Magnetic moments of TaMn2IrCo2 (Pmma)

The starting structure is that of TaIr (Pmma), with the Ta on one of its sites replaced by Mn, and the Ir on one of its sites replaced by Co.

Method
VASP relaxed the atoms and the lattice in PBE, with PBE PAW potentials (Mn_pv, Co, Ta_pv, Ir), a 520 eV cutoff, Gaussian smearing of 0.1 eV and 6×5×2 k-points along the computed cell's own vectors. The spins are collinear and spin–orbit coupling is left out, so no moment has an orbital part. An atom's moment is the part within a sphere round it, so the atoms' moments needn't add up to the cell's. In a test, such moments on V to Ni lay typically 0.2 to 0.4 μB from measured ordered moments. In a test, a search of spin orders like the one below ended with antiparallel spins for three in four known antiferromagnets, and with parallel ones for seven in eight ferromagnets.

Computing times, on virtual CPUs of a shared Intel Xeon server
Method | k-points | Work | Runs | Total CPU time
PBE (VASP) | 6×5×2 | 1 cell of 24 atoms, relaxed | 12 | 19 h
A total includes any relaxation, mostly from another method's geometry, and further runs for band edges, spin states, other properties or references, whose cells and meshes can differ.

The PBE formation energy is against the pure elements, each relaxed by the same method, and has no fitted corrections. In a test on known compounds, such values lay typically 0.05 eV per atom from measured enthalpies, and over 0.18 in one case of ten. It doesn't show whether the crystal is stable against other compounds.

Structure
The crystal is orthorhombic (Pmma). Its 24-atom cell in POSCAR format:
TaMn2IrCo2
1.0
0 0 -4.5876
0 -5.4873 0
-12.5949 0 0
Mn Co Ta Ir
8 8 4 4
Direct
0.657 0 0.077
0.343 0 0.577
0.343 0 0.923
0.657 0 0.423
0.657 0.5 0.077
0.343 0.5 0.577
0.343 0.5 0.923
0.657 0.5 0.423
0.1631 0.75 0.0777
0.1631 0.75 0.4223
0.8369 0.75 0.9223
0.8369 0.75 0.5777
0.1631 0.25 0.0777
0.1631 0.25 0.4223
0.8369 0.25 0.9223
0.8369 0.25 0.5777
0.0418 0 0.25
0.9582 0 0.75
0.0418 0.5 0.25
0.9582 0.5 0.75
0.5402 0.75 0.25
0.4598 0.75 0.75
0.5402 0.25 0.25
0.4598 0.25 0.75

Spin moments in μB, in the same order of atoms:
PBE: 2.74 2.74 −2.74 −2.74 −2.74 −2.74 2.74 2.74 0.00 0.00 0.00 0.00 0.00 0.00 0.00 0.00 0.00 0.00 0.00 0.00 0.00 0.00 0.00 0.00

Results
Property | Method and value
Net spin moment of the 24-atom cell | PBE gives 0.00 μB
Formation energy | PBE gives −0.081 eV/atom
Volume | PBE gives 13.21 Å³ per atom

In PBE the state given has antiparallel spins that cancel, and no gap or one of under 0.1 eV. Its spins started with sizes of 4 μB on Mn. The cell was doubled to hold this order. The crystal was first relaxed from a start with parallel spins, and two other patterns of signs were then tried at that geometry. The lower lay 198 meV per atom of Mn below the first state, so it was relaxed in its turn and is the one given. The first had antiparallel spins that don't cancel, with a net moment of 10.06 μB for this cell. An order that wasn't tried may lie lower. The relaxation kept the symmetry of the atoms and their starting spins. Any distortions of under 0.02 Å were then averaged out.